Relaxed structures: NiSb

In NiSb, every Sb atom was replaced by As or Bi. Each began in the structure of NiSb, and the atoms and the lattice relaxed within its symmetry.

NiSb (P63/mmc), relaxed in SCAN (VASP):
{"group": "P6_3/mmc", "cell": {"a": 3.907, "c": 5.096}, "sites": [["Ni", "2a", 0, 0, 0], ["Sb", "2c", "1/3", "2/3", 0.25]]}

NiAs (P63/mmc), relaxed in SCAN (VASP):
{"group": "P6_3/mmc", "cell": {"a": 3.577, "c": 4.963}, "sites": [["As", "2c", "1/3", "2/3", 0.25], ["Ni", "2a", 0, 0, 0]]}

NiBi (P63/mmc), relaxed in SCAN (VASP):
{"group": "P6_3/mmc", "cell": {"a": 4.083, "c": 5.278}, "sites": [["Bi", "2c", "1/3", "2/3", 0.25], ["Ni", "2a", 0, 0, 0]]}

NiBi (P63/mmc), held on the lattice of NiSb, spin-polarized, relaxed in SCAN (VASP):
{"group": "P6_3/mmc", "cell": {"a": 3.906, "c": 5.096}, "sites": [["Bi", "2c", "1/3", "2/3", 0.25], ["Ni", "2a", 0, 0, 0]]}
